Crystal record: Ca3LaNP2 (Immm)

The starting structure is a calculated one from the Alexandria database (agm004760563).

How was it computed?
Structure relaxed by r2SCAN in the program VASP. Also run on that structure: the hybrid HSE06 (VASP). Relaxed separately: PBEsol (VASP) and the machine-learned potential MACE-MPA-0+D3(BJ).

Computing times, on virtual CPUs of a shared Intel Xeon server
Method | k-points | One run
r2SCAN (VASP) | 6×6×6 | 5.6 min on 1 CPU
PBEsol (VASP) | 6×6×6 | 3 min on 1 CPU
r2SCAN+rVV10 (VASP) | 6×6×6 | 7.1 min on 1 CPU
TASK (VASP) | 6×6×6 | 28 min on 1 CPU
HSEsol (VASP) | 3×3×3 | 1.7 min on 8 CPUs
HSE06 (VASP) | 3×3×3 | 87 s on 8 CPUs
MACE-MPA-0+D3(BJ) | n/a | under 1 s on 1 CPU
One run is the wall time to compute the 7-atom cell from scratch, at fixed geometry with those k-points, plus any analysis of its bands, orbitals and charges, which differs between methods.

A machine-learned potential finds that this structure, once disturbed, distorts and gains at least 23 meV per atom. The formation energy's elemental references include orthorhombic P.

Where are the atoms?
The crystal is orthorhombic (Immm). Its primitive cell in fractional coordinates:
a, b, c = 4.667, 4.796, 8.217 Å; α, β, γ = 106.97°, 106.5°, 90°
N 0.5 0 0
P 0.1367 0.6367 0.2733
P 0.8633 0.3633 0.7267
Ca 0 0 0
Ca 0.3265 0.8265 0.653
Ca 0.6735 0.1735 0.347
La 0.5 0.5 0

La has 2 N at 2.40 and 4 P at 3.11 Å.

What is known of its stability?
At 0 K, MACE-MPA-0+D3(BJ) finds it unstable, with imaginary vibration in a supercell of 56 atoms (down to 69i cm⁻¹).

What does the calculation predict?
Property | r2SCAN | HSE06 | PBEsol | MACE-MPA-0+D3(BJ)
Band gap (eV) | 0.90 | 1.46 | 0.47 | n/a
Formation energy (eV/atom) | −1.361 | n/a | −1.193 | −1.241
Volume per atom (Å³) | 24.00 | n/a | 23.33 | 23.20
Bulk modulus (GPa) | n/a | n/a | n/a | 64
Harmonic-mean electron mass (m_e) | 0.351 | n/a | 0.304 | n/a

In r2SCAN the gap is nearly direct; the valence edge is mainly N p; the conduction edge is mainly Ca d and La d.